Orthorhombic TbNiAl3 from first principles

The starting structure is that of YNiAl3 (Pnma), with Y replaced by Tb.

Method
VASP relaxed the atoms and the lattice in PBE, with PBE PAW potentials (Al, Ni_pv, Tb_3), a 520 eV cutoff, Gaussian smearing of 0.1 eV and 3×7×3 k-points along the computed cell's own vectors. The spins are collinear and spin–orbit coupling is left out, so no moment has an orbital part. An atom's moment is the part within a sphere round it, so the atoms' moments needn't add up to the cell's.

Computing times, on virtual CPUs of a shared Intel Xeon server
Method | k-points | Work | Runs | Total CPU time
PBE (VASP) | 3×7×3 | 1 cell of 20 atoms, relaxed | 4 | 84 min
A total includes any relaxation, mostly from another method's geometry, and further runs for band edges, spin states, other properties or references, whose cells and meshes can differ.

The 4f electrons of Tb are frozen in the core, as in Tb³⁺, so no computed moment includes theirs. By Hund's rules the free ion has 9 μB, from spin and orbit together, and a crystal's field can lower that. The PBE formation energy is against the pure elements, each relaxed by the same method, and has no fitted corrections. In a test on known compounds, such values lay typically 0.05 eV per atom from measured enthalpies, and over 0.18 in one case of ten. It doesn't show whether the crystal is stable against other compounds.

Results
Net spin moment of the 20-atom cell, without the 4f electrons of Tb: PBE gives 0.00 μB
Formation energy: PBE gives −0.594 eV/atom
Volume: PBE gives 17.62 Å³ per atom

In PBE the state given has no atom with a moment of 0.1 μB or more, and no gap or one of under 0.1 eV. Its spins started with sizes of 1.5 μB on Ni. The crystal was first relaxed from a start with parallel spins, and two other patterns of signs were then tried at that geometry. Both ended with much the same moments as the first. An order that wasn't tried may lie lower. The relaxation kept the symmetry of the atoms and their starting spins. Any distortions of under 0.02 Å were then averaged out.

Structure
The crystal is orthorhombic (Pnma). Its 20-atom cell in POSCAR format:
TbNiAl3
1.0
8.1625 0 0
0 4.0471 0
0 0 10.6649
Al Ni Tb
12 4 4
Direct
0.9444 0.75 0.4172
0.0556 0.25 0.5828
0.4444 0.75 0.0828
0.5556 0.25 0.9172
0.1158 0.75 0.7861
0.3842 0.25 0.2861
0.6158 0.75 0.7139
0.8574 0.25 0.778
0.1426 0.75 0.222
0.3574 0.25 0.722
0.8842 0.25 0.2139
0.6426 0.75 0.278
0.3952 0.75 0.8564
0.8952 0.75 0.6436
0.1048 0.25 0.3564
0.6048 0.25 0.1436
0.685 0.25 0.4907
0.815 0.75 0.9907
0.185 0.25 0.0093
0.315 0.75 0.5093

Spin moments in μB, without the 4f electrons of Tb, in the same order of atoms:
PBE: 0.00 0.00 0.00 0.00 0.00 0.00 0.00 0.00 0.00 0.00 0.00 0.00 0.00 0.00 0.00 0.00 0.00 0.00 0.00 0.00

Experiment
The measured lattice constant b is 4.0544 Å (Pukas et al., 2010), while PBE gives 4.047 Å. The measured lattice constant a is 8.1484 Å (Pukas et al., 2010), while PBE gives 8.163 Å. The measured lattice constant c is 10.6328 Å (Pukas et al., 2010), while PBE gives 10.665 Å.